Relaxed structures: TaNbTiN3

The Ti and Ta atoms of TaNbTiN3 were arranged in different patterns on the sites that they share. All patterns used one cell of 12 atoms with 4 of these sites, and the atoms and the lattice relaxed.

TaNbTiN3 (P-6), relaxed in PBEsol (VASP):
{"group": "P-6", "cell": {"a": 5.139, "c": 2.849}, "sites": [["N", "3j", 0.3962, 0.3942, 0], ["Nb", "1a", 0, 0, 0], ["Ta", "1d", "1/3", "2/3", 0.5], ["Ti", "1f", "2/3", "1/3", 0.5]]}
